Relaxed structures: InBNAs

In InBNAs, every As atom was replaced by P or Sb. Each began in the structure of InBNAs, and the atoms and the lattice relaxed within its symmetry.

InBNAs (P3m1), relaxed in r2SCAN (VASP):
{"group": "P3m1", "cell": {"a": 3.451, "c": 5.798}, "sites": [["As", "1c", "2/3", "1/3", 0.4177], ["B", "1a", 0, 0, 0.555], ["In", "1c", "2/3", "1/3", 0.9682], ["N", "1a", 0, 0, 0.8192]]}

InBNAs (P3m1), relaxed in AM05 (Quantum ESPRESSO):
{"group": "P3m1", "cell": {"a": 3.43, "c": 5.787}, "sites": [["As", "1c", "2/3", "1/3", 0.4179], ["B", "1a", 0, 0, 0.5547], ["In", "1c", "2/3", "1/3", 0.9686], ["N", "1a", 0, 0, 0.8188]]}

InBNAs (P3m1), relaxed in LDA (CP2K):
{"group": "P3m1", "cell": {"a": 3.408, "c": 5.758}, "sites": [["As", "1c", "2/3", "1/3", 0.4184], ["B", "1a", 0, 0, 0.5535], ["In", "1c", "2/3", "1/3", 0.9702], ["N", "1a", 0, 0, 0.8178]]}

InBNP (P3m1), relaxed in AM05 (Quantum ESPRESSO):
{"group": "P3m1", "cell": {"a": 3.334, "c": 5.668}, "sites": [["B", "1a", 0, 0, 0.5456], ["In", "1c", "2/3", "1/3", 0.9781], ["N", "1a", 0, 0, 0.8163], ["P", "1c", "2/3", "1/3", 0.42]]}

InBNSb (P3m1), relaxed in r2SCAN (VASP):
{"group": "P3m1", "cell": {"a": 3.62, "c": 6.129}, "sites": [["B", "1a", 0, 0, 0.5729], ["In", "1c", "2/3", "1/3", 0.9511], ["N", "1a", 0, 0, 0.8227], ["Sb", "1c", "2/3", "1/3", 0.4133]]}

InBNSb (P3m1), relaxed in AM05 (Quantum ESPRESSO):
{"group": "P3m1", "cell": {"a": 3.59, "c": 6.102}, "sites": [["B", "1a", 0, 0, 0.5723], ["In", "1c", "2/3", "1/3", 0.9518], ["N", "1a", 0, 0, 0.8226], ["Sb", "1c", "2/3", "1/3", 0.4133]]}

InBNSb (P3m1), relaxed in LDA (CP2K):
{"group": "P3m1", "cell": {"a": 3.574, "c": 6.06}, "sites": [["B", "1a", 0, 0, 0.5705], ["In", "1c", "2/3", "1/3", 0.9535], ["N", "1a", 0, 0, 0.8219], ["Sb", "1c", "2/3", "1/3", 0.4141]]}

InBNSb (P3m1), held on the lattice of InBNAs, relaxed in r2SCAN (VASP):
{"group": "P3m1", "cell": {"a": 3.451, "c": 5.797}, "sites": [["B", "1a", 0, 0, 0.5675], ["In", "1c", "2/3", "1/3", 0.9557], ["N", "1a", 0, 0, 0.8278], ["Sb", "1c", "2/3", "1/3", 0.409]]}

InBNSb (P3m1), held on the lattice of InBNAs, relaxed in PBEsol (VASP):
{"group": "P3m1", "cell": {"a": 3.434, "c": 5.796}, "sites": [["B", "1a", 0, 0, 0.5679], ["In", "1c", "2/3", "1/3", 0.9564], ["N", "1a", 0, 0, 0.8273], ["Sb", "1c", "2/3", "1/3", 0.4084]]}

InBNSb (P3m1), held on the lattice of InBNAs, relaxed in AM05 (Quantum ESPRESSO):
{"group": "P3m1", "cell": {"a": 3.43, "c": 5.787}, "sites": [["B", "1a", 0, 0, 0.5673], ["In", "1c", "2/3", "1/3", 0.9563], ["N", "1a", 0, 0, 0.8274], ["Sb", "1c", "2/3", "1/3", 0.409]]}
